Crystal record: Ba4InGa3Bi4 (P3m1)

This crystal was built from BaGaBi (P3m1) by replacing 25% of the Ga by In in an ordered pattern.

How was it computed?
r2SCAN: meta-GGA DFT (VASP), gave the structure
HSE06: hybrid DFT (VASP), at the r2SCAN geometry
PBEsol: plane-wave DFT (VASP), relaxed for itself

Computing times, on virtual CPUs of a shared Intel Xeon server
Method | k-points | One run
r2SCAN (VASP) | 5×3×3 | not given
r2SCAN (GPAW) | 5×3×3 | 17 min on 8 CPUs
PBEsol (VASP) | 5×3×3 | not given
HSE06 (VASP) | 3×2×2 | not given
One run is the wall time to compute the 12-atom cell from scratch, at fixed geometry with those k-points, plus any analysis of its bands, orbitals and charges, which differs between methods.

Spin-orbit coupling is left out of the properties listed below, though the crystal holds Bi.

Where are the atoms?
The crystal is trigonal (P3m1). Its primitive cell in POSCAR format:
Ba4InGa3Bi4
1.0
0 0 5.3651
9.5089 0 0
-4.7545 8.235 0
In Ga Ba Bi
1 3 4 4
Direct
0.3583 0.1667 0.3333
0.3525 0.1677 0.8338
0.3525 0.6662 0.3323
0.3525 0.6662 0.8338
0.9912 0.9965 0.9931
0.9912 0.9965 0.5035
0.0122 0.5 0
0.9912 0.5069 0.5035
0.5691 0.3387 0.1613
0.5691 0.3387 0.6775
0.5691 0.8225 0.1613
0.5488 0.8333 0.6667

What is known of its stability?
At 0 K, the machine-learned potential PET-MAD-S 1.6 finds no imaginary vibration in a supercell of 24 atoms. Its r2SCAN energy of mixing from BaGaBi and BaInBi in the P3m1 structure is +4 meV/atom.

What does the calculation predict?
Band gap (eV): r2SCAN gives 0.38, HSE06 gives 0.47, PBEsol gives 0.28
Formation energy (eV/atom): r2SCAN gives −0.741, PBEsol gives −0.633
Volume per atom (Å³): r2SCAN gives 35.01, PBEsol gives 33.44
Harmonic-mean electron mass (m_e): r2SCAN gives 0.335
Harmonic-mean hole mass (m_e): r2SCAN gives 0.35

In r2SCAN the gap is indirect.